Relaxed structures: SrCu3

In SrCu3, every Sr atom was replaced by Ca or La. Each began in the structure of SrCu3, and the atoms and the lattice relaxed within its symmetry.

SrCu3 (R-3m), relaxed in LDA (GPAW):
{"group": "R-3m", "cell": {"a": 4.107, "c": 15.242}, "sites": [["Cu", "3b", 0, 0, 0.5], ["Cu", "6c", 0, 0, 0.1906], ["Sr", "3a", 0, 0, 0]]}

SrCu3 (R-3m), relaxed in GAM (VASP):
{"group": "R-3m", "cell": {"a": 4.368, "c": 15.689}, "sites": [["Cu", "3b", 0, 0, 0.5], ["Cu", "6c", 0, 0, 0.1967], ["Sr", "3a", 0, 0, 0]]}

SrCu3 (R-3m), relaxed in r2SCAN+SOC (our DFT code):
{"group": "R-3m", "cell": {"a": 4.173, "c": 15.722}, "sites": [["Cu", "3b", 0, 0, 0.5], ["Cu", "6c", 0, 0, 0.1895], ["Sr", "3a", 0, 0, 0]]}

SrCu3 (R-3m), relaxed in HSE06 (our DFT code):
{"group": "R-3m", "cell": {"a": 4.251, "c": 15.863}, "sites": [["Cu", "3b", 0, 0, 0.5], ["Cu", "6c", 0, 0, 0.1911], ["Sr", "3a", 0, 0, 0]]}

CaCu3 (R-3m), relaxed in LDA (GPAW):
{"group": "R-3m", "cell": {"a": 4.064, "c": 14.194}, "sites": [["Ca", "3a", 0, 0, 0], ["Cu", "3b", 0, 0, 0.5], ["Cu", "6c", 0, 0, 0.1951]]}

CaCu3 (R-3m), relaxed in GAM (VASP) (doubtful: it relaxed to a cell whose proportions differ from the given one's by over 8%):
{"group": "R-3m", "cell": {"a": 4.36, "c": 13.704}, "sites": [["Ca", "3a", 0, 0, 0], ["Cu", "3b", 0, 0, 0.5], ["Cu", "6c", 0, 0, 0.211]]}

CaCu3 (R-3m), relaxed in r2SCAN+SOC (our DFT code):
{"group": "R-3m", "cell": {"a": 4.122, "c": 14.707}, "sites": [["Ca", "3a", 0, 0, 0], ["Cu", "3b", 0, 0, 0.5], ["Cu", "6c", 0, 0, 0.193]]}

CaCu3 (R-3m), relaxed in HSE06 (our DFT code):
{"group": "R-3m", "cell": {"a": 4.198, "c": 14.804}, "sites": [["Ca", "3a", 0, 0, 0], ["Cu", "3b", 0, 0, 0.5], ["Cu", "6c", 0, 0, 0.1955]]}

LaCu3 (R-3m), relaxed in PBEsol (our DFT code):
{"group": "R-3m", "cell": {"a": 4.17, "c": 14.383}, "sites": [["Cu", "3b", 0, 0, 0.5], ["Cu", "6c", 0, 0, 0.1994], ["La", "3a", 0, 0, 0]]}

LaCu3 (R-3m), relaxed in LDA (GPAW):
{"group": "R-3m", "cell": {"a": 4.126, "c": 14.263}, "sites": [["Cu", "3b", 0, 0, 0.5], ["Cu", "6c", 0, 0, 0.1997], ["La", "3a", 0, 0, 0]]}

LaCu3 (R-3m), relaxed in GAM (VASP):
{"group": "R-3m", "cell": {"a": 4.394, "c": 14.426}, "sites": [["Cu", "3b", 0, 0, 0.5], ["Cu", "6c", 0, 0, 0.2061], ["La", "3a", 0, 0, 0]]}

LaCu3 (R-3m), relaxed in r2SCAN+SOC (our DFT code):
{"group": "R-3m", "cell": {"a": 4.199, "c": 14.628}, "sites": [["Cu", "3b", 0, 0, 0.5], ["Cu", "6c", 0, 0, 0.1984], ["La", "3a", 0, 0, 0]]}

LaCu3 (R-3m), relaxed in HSE06 (our DFT code):
{"group": "R-3m", "cell": {"a": 4.284, "c": 14.527}, "sites": [["Cu", "3b", 0, 0, 0.5], ["Cu", "6c", 0, 0, 0.2002], ["La", "3a", 0, 0, 0]]}

LaCu3 (R-3m), held on the lattice of SrCu3, relaxed in r2SCAN (our DFT code):
{"group": "R-3m", "cell": {"a": 4.172, "c": 15.733}, "sites": [["Cu", "3b", 0, 0, 0.5], ["Cu", "6c", 0, 0, 0.1963], ["La", "3a", 0, 0, 0]]}

LaCu3 (R-3m), held on the lattice of SrCu3, relaxed in PBEsol (our DFT code):
{"group": "R-3m", "cell": {"a": 4.151, "c": 15.491}, "sites": [["Cu", "3b", 0, 0, 0.5], ["Cu", "6c", 0, 0, 0.1968], ["La", "3a", 0, 0, 0]]}

LaCu3 (R-3m), held on the lattice of SrCu3, relaxed in LDA (GPAW):
{"group": "R-3m", "cell": {"a": 4.107, "c": 15.242}, "sites": [["Cu", "3b", 0, 0, 0.5], ["Cu", "6c", 0, 0, 0.1973], ["La", "3a", 0, 0, 0]]}

LaCu3 (R-3m), held on the lattice of SrCu3, relaxed in GAM (VASP):
{"group": "R-3m", "cell": {"a": 4.368, "c": 15.69}, "sites": [["Cu", "3b", 0, 0, 0.5], ["Cu", "6c", 0, 0, 0.201], ["La", "3a", 0, 0, 0]]}

LaCu3 (R-3m), held on the lattice of SrCu3, relaxed in r2SCAN+SOC (our DFT code):
{"group": "R-3m", "cell": {"a": 4.173, "c": 15.722}, "sites": [["Cu", "3b", 0, 0, 0.5], ["Cu", "6c", 0, 0, 0.1964], ["La", "3a", 0, 0, 0]]}

LaCu3 (R-3m), held on the lattice of SrCu3, relaxed in HSE06 (our DFT code):
{"group": "R-3m", "cell": {"a": 4.251, "c": 15.862}, "sites": [["Cu", "3b", 0, 0, 0.5], ["Cu", "6c", 0, 0, 0.1968], ["La", "3a", 0, 0, 0]]}
